Relaxed structures: Mg4Ir10CoNiB4

Biaxial strain was applied to Mg4Ir10CoNiB4 in the (001) plane. Positive strain is tensile. The atoms and the rest of the lattice relaxed, so that the only stress is the imposed one.

Mg4Ir10CoNiB4 (P4/m), -1.2% biaxial strain in the (001) plane, spin-polarized, relaxed in PBEsol:
{"group": "P4/m", "cell": {"a": 9.203, "c": 2.911}, "sites": [["B", "4j", 0.1261, 0.6284, 0], ["Co", "1c", 0.5, 0.5, 0], ["Ir", "2f", 0, 0.5, 0.5], ["Ir", "4k", 0.0705, 0.7884, 0.5], ["Ir", "4k", 0.2874, 0.5714, 0.5], ["Mg", "4j", 0.1757, 0.3233, 0], ["Ni", "1a", 0, 0, 0]]}

Mg4Ir10CoNiB4 (P4/m), -2.4% biaxial strain in the (001) plane, spin-polarized, relaxed in PBEsol:
{"group": "P4/m", "cell": {"a": 9.091, "c": 2.938}, "sites": [["B", "4j", 0.1263, 0.6288, 0], ["Co", "1c", 0.5, 0.5, 0], ["Ir", "2f", 0, 0.5, 0.5], ["Ir", "4k", 0.071, 0.7892, 0.5], ["Ir", "4k", 0.2882, 0.5718, 0.5], ["Mg", "4j", 0.1753, 0.3239, 0], ["Ni", "1a", 0, 0, 0]]}

Mg4Ir10CoNiB4 (P4/m), -3.6% biaxial strain in the (001) plane, spin-polarized, relaxed in PBEsol:
{"group": "P4/m", "cell": {"a": 8.979, "c": 2.97}, "sites": [["B", "4j", 0.1265, 0.6292, 0], ["Co", "1c", 0.5, 0.5, 0], ["Ir", "2f", 0, 0.5, 0.5], ["Ir", "4k", 0.0716, 0.79, 0.5], ["Ir", "4k", 0.289, 0.5721, 0.5], ["Mg", "4j", 0.1749, 0.3244, 0], ["Ni", "1a", 0, 0, 0]]}

Mg4Ir10CoNiB4 (P4/m), -3.6% biaxial strain in the (001) plane, other dimensions held, spin-polarized, relaxed in PBEsol:
{"group": "P4/m", "cell": {"a": 8.979, "c": 2.887}, "sites": [["B", "4j", 0.1264, 0.6288, 0], ["Co", "1c", 0.5, 0.5, 0], ["Ir", "2f", 0, 0.5, 0.5], ["Ir", "4k", 0.0711, 0.7901, 0.5], ["Ir", "4k", 0.289, 0.5718, 0.5], ["Mg", "4j", 0.1752, 0.3241, 0], ["Ni", "1a", 0, 0, 0]]}
